Relaxed structures: Pd3S

The amount of P in Pd3S was varied, by putting it in place of one S atom in cells of 64, 32 and 16 atoms. In each cell the atoms and the lattice relaxed.

Pd3S (Cmcm), relaxed in HSEsol:
{"group": "Cmcm", "cell": {"a": 7.301, "b": 5.294, "c": 6.24}, "sites": [["Pd", "4a", 0, 0, 0], ["Pd", "8g", 0.1951, 0.3496, 0.25], ["S", "4c", 0, 0.3092, 0.75]]}

P substituting for S in Pd3S (Cmcm), 6.25% P, relaxed in r2SCAN:
{"group": "Imm2", "cell": {"a": 12.801, "b": 14.707, "c": 10.717}, "sites": [["P", "2b", 0, 0.5, 0.7812], ["Pd", "4c", 0.1224, 0.5, 0.6272], ["Pd", "4c", 0.1243, 0, 0.6247], ["Pd", "4c", 0.125, 0, 0.1242], ["Pd", "4c", 0.1261, 0.5, 0.1255], ["Pd", "4d", 0, 0.0972, 0.9519], ["Pd", "4d", 0, 0.0974, 0.4523], ["Pd", "4d", 0, 0.1526, 0.2029], ["Pd", "4d", 0, 0.1534, 0.7018], ["Pd", "4d", 0, 0.3476, 0.2019], ["Pd", "4d", 0, 0.3492, 0.7066], ["Pd", "4d", 0, 0.4026, 0.4527], ["Pd", "4d", 0, 0.4056, 0.9523], ["Pd", "8e", 0.1248, 0.2503, 0.8761], ["Pd", "8e", 0.1253, 0.2502, 0.3738], ["Pd", "8e", 0.2474, 0.0976, 0.7967], ["Pd", "8e", 0.2477, 0.4034, 0.7976], ["Pd", "8e", 0.248, 0.3482, 0.5475], ["Pd", "8e", 0.2491, 0.1532, 0.5472], ["S", "2a", 0, 0, 0.2792], ["S", "2a", 0, 0, 0.7792], ["S", "2b", 0, 0.5, 0.2797], ["S", "4c", 0.2488, 0, 0.9683], ["S", "4c", 0.2496, 0, 0.4711], ["S", "4d", 0, 0.2488, 0.0302], ["S", "4d", 0, 0.2512, 0.5282], ["S", "8e", 0.2488, 0.2508, 0.7204]]}

P substituting for S in Pd3S (Cmcm), 6.25% P, relaxed in PBEsol:
{"group": "Imm2", "cell": {"a": 12.364, "b": 14.645, "c": 10.698}, "sites": [["P", "2b", 0, 0.5, 0.0338], ["Pd", "4c", 0.1226, 0.5, 0.8749], ["Pd", "4c", 0.1245, 0, 0.8748], ["Pd", "4c", 0.1256, 0, 0.3749], ["Pd", "4c", 0.126, 0.5, 0.3755], ["Pd", "4d", 0, 0.0974, 0.2029], ["Pd", "4d", 0, 0.0977, 0.7029], ["Pd", "4d", 0, 0.152, 0.4535], ["Pd", "4d", 0, 0.1528, 0.9524], ["Pd", "4d", 0, 0.3478, 0.4524], ["Pd", "4d", 0, 0.3491, 0.9563], ["Pd", "4d", 0, 0.4018, 0.7026], ["Pd", "4d", 0, 0.4044, 0.2031], ["Pd", "8e", 0.1246, 0.2499, 0.1262], ["Pd", "8e", 0.1255, 0.2497, 0.6238], ["Pd", "8e", 0.2461, 0.403, 0.0471], ["Pd", "8e", 0.2479, 0.098, 0.0464], ["Pd", "8e", 0.2482, 0.3485, 0.797], ["Pd", "8e", 0.2494, 0.1527, 0.7969], ["S", "2a", 0, 0, 0.032], ["S", "2a", 0, 0, 0.5321], ["S", "2b", 0, 0.5, 0.5323], ["S", "4c", 0.2488, 0, 0.2157], ["S", "4c", 0.2498, 0, 0.7183], ["S", "4d", 0, 0.2486, 0.2832], ["S", "4d", 0, 0.2508, 0.7811], ["S", "8e", 0.2487, 0.2508, 0.9677]]}

P substituting for S in Pd3S (Cmcm), 6.25% P, relaxed in HSE06:
{"group": "Imm2", "cell": {"a": 12.752, "b": 14.699, "c": 10.686}, "sites": [["P", "2b", 0, 0.5, 0.0294], ["Pd", "4c", 0.1225, 0.5, 0.8768], ["Pd", "4c", 0.1245, 0, 0.8747], ["Pd", "4c", 0.125, 0, 0.3741], ["Pd", "4c", 0.1263, 0.5, 0.3754], ["Pd", "4d", 0, 0.0973, 0.1979], ["Pd", "4d", 0, 0.0976, 0.6985], ["Pd", "4d", 0, 0.1522, 0.4493], ["Pd", "4d", 0, 0.1533, 0.9477], ["Pd", "4d", 0, 0.3478, 0.4479], ["Pd", "4d", 0, 0.3492, 0.9532], ["Pd", "4d", 0, 0.4023, 0.6988], ["Pd", "4d", 0, 0.4055, 0.1987], ["Pd", "8e", 0.1245, 0.2503, 0.1265], ["Pd", "8e", 0.1255, 0.2501, 0.6234], ["Pd", "8e", 0.2471, 0.0977, 0.0506], ["Pd", "8e", 0.2471, 0.4031, 0.0517], ["Pd", "8e", 0.2478, 0.3486, 0.8013], ["Pd", "8e", 0.2489, 0.1531, 0.8013], ["S", "2a", 0, 0, 0.027], ["S", "2a", 0, 0, 0.5276], ["S", "2b", 0, 0.5, 0.5278], ["S", "4c", 0.2487, 0, 0.22], ["S", "4c", 0.25, 0, 0.7226], ["S", "4d", 0, 0.2481, 0.2788], ["S", "4d", 0, 0.2515, 0.7756], ["S", "8e", 0.2483, 0.251, 0.9721]]}

P substituting for S in Pd3S (Cmcm), 6.25% P, relaxed in HSEsol:
{"group": "Imm2", "cell": {"a": 12.465, "b": 14.583, "c": 10.607}, "sites": [["P", "2b", 0, 0.5, 0.0314], ["Pd", "4c", 0.1228, 0.5, 0.8762], ["Pd", "4c", 0.1245, 0, 0.8747], ["Pd", "4c", 0.1252, 0, 0.3743], ["Pd", "4c", 0.1262, 0.5, 0.3754], ["Pd", "4d", 0, 0.0974, 0.1996], ["Pd", "4d", 0, 0.0977, 0.7001], ["Pd", "4d", 0, 0.1521, 0.4509], ["Pd", "4d", 0, 0.1531, 0.9494], ["Pd", "4d", 0, 0.3479, 0.4495], ["Pd", "4d", 0, 0.3491, 0.9545], ["Pd", "4d", 0, 0.4021, 0.7002], ["Pd", "4d", 0, 0.405, 0.2005], ["Pd", "8e", 0.1246, 0.2502, 0.1265], ["Pd", "8e", 0.1255, 0.25, 0.6235], ["Pd", "8e", 0.2471, 0.4029, 0.0501], ["Pd", "8e", 0.2473, 0.0978, 0.049], ["Pd", "8e", 0.2478, 0.3487, 0.7997], ["Pd", "8e", 0.249, 0.1529, 0.7998], ["S", "2a", 0, 0, 0.0291], ["S", "2a", 0, 0, 0.5297], ["S", "2b", 0, 0.5, 0.53], ["S", "4c", 0.2487, 0, 0.2179], ["S", "4c", 0.2499, 0, 0.7205], ["S", "4d", 0, 0.2481, 0.2809], ["S", "4d", 0, 0.2514, 0.7779], ["S", "8e", 0.2483, 0.251, 0.97]]}

P substituting for S in Pd3S (Cmcm), 12.5% P, relaxed in r2SCAN:
{"group": "Fmm2", "cell": {"a": 12.794, "b": 14.696, "c": 10.722}, "sites": [["P", "4a", 0, 0, 0.7808], ["Pd", "8c", 0, 0.0946, 0.952], ["Pd", "8c", 0, 0.0967, 0.4524], ["Pd", "8c", 0, 0.1513, 0.7076], ["Pd", "8c", 0, 0.1528, 0.2008], ["Pd", "8d", 0.122, 0, 0.6261], ["Pd", "8d", 0.1262, 0, 0.1253], ["Pd", "16e", 0.1249, 0.2488, 0.3749], ["Pd", "16e", 0.2446, 0.0967, 0.7966], ["Pd", "16e", 0.2498, 0.1527, 0.047], ["S", "4a", 0, 0, 0.2792], ["S", "8b", 0.25, 0.25, 0.2206], ["S", "8c", 0, 0.2473, 0.5291], ["S", "8d", 0.249, 0, 0.969]]}

P substituting for S in Pd3S (Cmcm), 12.5% P, relaxed in PBEsol:
{"group": "Fmm2", "cell": {"a": 12.349, "b": 14.636, "c": 10.711}, "sites": [["P", "4a", 0, 0, 0.7835], ["Pd", "8c", 0, 0.0958, 0.9529], ["Pd", "8c", 0, 0.0971, 0.4528], ["Pd", "8c", 0, 0.1513, 0.7076], ["Pd", "8c", 0, 0.1524, 0.2012], ["Pd", "8d", 0.1224, 0, 0.6241], ["Pd", "8d", 0.1263, 0, 0.1259], ["Pd", "16e", 0.125, 0.2482, 0.375], ["Pd", "16e", 0.2431, 0.0971, 0.7963], ["Pd", "16e", 0.2491, 0.1522, 0.0467], ["S", "4a", 0, 0, 0.2822], ["S", "8b", 0.25, 0.25, 0.2179], ["S", "8c", 0, 0.2475, 0.5321], ["S", "8d", 0.2486, 0, 0.9664]]}

P substituting for S in Pd3S (Cmcm), 12.5% P, relaxed in HSE06:
{"group": "Fmm2", "cell": {"a": 12.75, "b": 14.671, "c": 10.698}, "sites": [["P", "4a", 0, 0, 0.7787], ["Pd", "8c", 0, 0.0947, 0.9485], ["Pd", "8c", 0, 0.0967, 0.4494], ["Pd", "8c", 0, 0.1512, 0.7049], ["Pd", "8c", 0, 0.1526, 0.1972], ["Pd", "8d", 0.1225, 0, 0.6258], ["Pd", "8d", 0.1258, 0, 0.1252], ["Pd", "16e", 0.1249, 0.2488, 0.375], ["Pd", "16e", 0.2444, 0.0968, 0.8001], ["Pd", "16e", 0.2495, 0.1524, 0.0504], ["S", "4a", 0, 0, 0.2776], ["S", "8b", 0.25, 0.25, 0.2223], ["S", "8c", 0, 0.2463, 0.5271], ["S", "8d", 0.2481, 0, 0.9705]]}

P substituting for S in Pd3S (Cmcm), 12.5% P, relaxed in HSEsol:
{"group": "Fmm2", "cell": {"a": 12.474, "b": 14.546, "c": 10.624}, "sites": [["P", "4a", 0, 0, 0.7806], ["Pd", "8c", 0, 0.0951, 0.9503], ["Pd", "8c", 0, 0.0968, 0.4508], ["Pd", "8c", 0, 0.1513, 0.706], ["Pd", "8c", 0, 0.1525, 0.1987], ["Pd", "8d", 0.1227, 0, 0.625], ["Pd", "8d", 0.1259, 0, 0.1254], ["Pd", "16e", 0.1249, 0.2487, 0.375], ["Pd", "16e", 0.2444, 0.0969, 0.7987], ["Pd", "16e", 0.2496, 0.1524, 0.049], ["S", "4a", 0, 0, 0.2795], ["S", "8b", 0.25, 0.25, 0.2204], ["S", "8c", 0, 0.2466, 0.5291], ["S", "8d", 0.2481, 0, 0.9687]]}

P substituting for S in Pd3S (Cmcm), 25% P, relaxed in r2SCAN:
{"group": "Imm2", "cell": {"a": 7.326, "b": 12.826, "c": 5.363}, "sites": [["P", "2b", 0, 0.5, 0.3113], ["Pd", "4c", 0.1885, 0.5, 0.6553], ["Pd", "4c", 0.198, 0, 0.6626], ["Pd", "4d", 0, 0.1244, 0.9974], ["Pd", "4d", 0, 0.3762, 0.0059], ["Pd", "8e", 0.1944, 0.2489, 0.3414], ["S", "2a", 0, 0, 0.3065], ["S", "4d", 0, 0.2481, 0.687]]}

P substituting for S in Pd3S (Cmcm), 25% P, relaxed in PBEsol:
{"group": "Imm2", "cell": {"a": 7.299, "b": 12.328, "c": 5.37}, "sites": [["P", "2b", 0, 0.5, 0.6839], ["Pd", "4c", 0.1906, 0.5, 0.3441], ["Pd", "4c", 0.1979, 0, 0.3377], ["Pd", "4d", 0, 0.1245, 0.9996], ["Pd", "4d", 0, 0.3756, 0.9992], ["Pd", "8e", 0.1951, 0.251, 0.6584], ["S", "2a", 0, 0, 0.685], ["S", "4d", 0, 0.2477, 0.3181]]}

P substituting for S in Pd3S (Cmcm), 25% P, relaxed in HSE06:
{"group": "Imm2", "cell": {"a": 7.313, "b": 12.786, "c": 5.351}, "sites": [["P", "2b", 0, 0.5, 0.3075], ["Pd", "4c", 0.1886, 0.5, 0.6492], ["Pd", "4c", 0.1977, 0, 0.657], ["Pd", "4d", 0, 0.1245, 0.9979], ["Pd", "4d", 0, 0.3762, 0.0049], ["Pd", "8e", 0.1948, 0.2494, 0.3483], ["S", "2a", 0, 0, 0.3013], ["S", "4d", 0, 0.2484, 0.6902]]}

P substituting for S in Pd3S (Cmcm), 25% P, relaxed in HSEsol:
{"group": "Imm2", "cell": {"a": 7.259, "b": 12.476, "c": 5.319}, "sites": [["P", "2b", 0, 0.5, 0.3111], ["Pd", "4c", 0.1893, 0.5, 0.6519], ["Pd", "4c", 0.1977, 0, 0.6589], ["Pd", "4d", 0, 0.1246, 0.9992], ["Pd", "4d", 0, 0.3758, 0.003], ["Pd", "8e", 0.1952, 0.25, 0.3461], ["S", "2a", 0, 0, 0.3066], ["S", "4d", 0, 0.2482, 0.686]]}
